Crystal record: Dy2Ni3Si6 (Cmmm)

The starting structure is that of Lu2Ni3B6 (Cmmm), with Lu replaced by Dy, and B replaced by Si.

Method
VASP relaxed the atoms and the lattice in PBE, with PBE PAW potentials (Si, Ni_pv, Dy_3), a 520 eV cutoff, Gaussian smearing of 0.1 eV and 4×4×7 k-points along the computed cell's own vectors. The spins are collinear and spin–orbit coupling is left out, so no moment has an orbital part. An atom's moment is the part within a sphere round it, so the atoms' moments needn't add up to the cell's.

Computing times, on virtual CPUs of a shared server
Method | k-points | Work | Runs | Total CPU time
PBE (VASP) | 4×4×7 | 1 cell of 11 atoms, relaxed | 7 | 3.2 h
A total includes any relaxation, mostly from another method's geometry, and further runs for band edges, spin states, other properties or references, whose cells and meshes can differ.

The 4f electrons of Dy are frozen in the core, as in Dy³⁺, so no computed moment includes theirs. By Hund's rules the free ion has 10 μB, from spin and orbit together, and a crystal's field can lower that. The PBE formation energy is against the pure elements, each relaxed by the same method, and has no fitted corrections. In a test on known compounds, such values lay typically 0.05 eV per atom from measured enthalpies, and over 0.18 in one case of ten. It doesn't show whether the crystal is stable against other compounds.

Structure
The crystal is orthorhombic, Cmmm (No. 65), with a = 9.233 Å, b = 10.376 Å, c = 3.679 Å. These and the sites are of the conventional cell, and the computed one has 11 atoms.

Element | Site | Position | Spin moment in PBE, without the 4f electrons of Dy (μB)
Si | 4h | 0.3809, 0, 1/2 | 0.00
Si | 8q | 0.1910, 0.1480, 1/2 | 0.00
Ni | 4g | 0.2265, 0, 0 | 0.00
Ni | 2d | 0, 0, 1/2 | 0.00
Dy | 4i | 0, 0.2917, 0 | 0.00

Results
Net spin moment of the 11-atom cell, without the 4f electrons of Dy: PBE gives 0.00 μB
Formation energy: PBE gives −0.458 eV/atom
Volume: PBE gives 16.02 Å³ per atom

In PBE the state given has no atom with a moment of 0.1 μB or more, and no gap or one of under 0.1 eV. Its spins started with sizes of 1.5 μB on Ni. The crystal was first relaxed from a start with parallel spins, and two other patterns of signs were then tried at that geometry. Both ended with much the same moments as the first. An order that wasn't tried may lie lower. The relaxation kept the symmetry of the atoms and their starting spins. Any distortions of under 0.02 Å were then averaged out.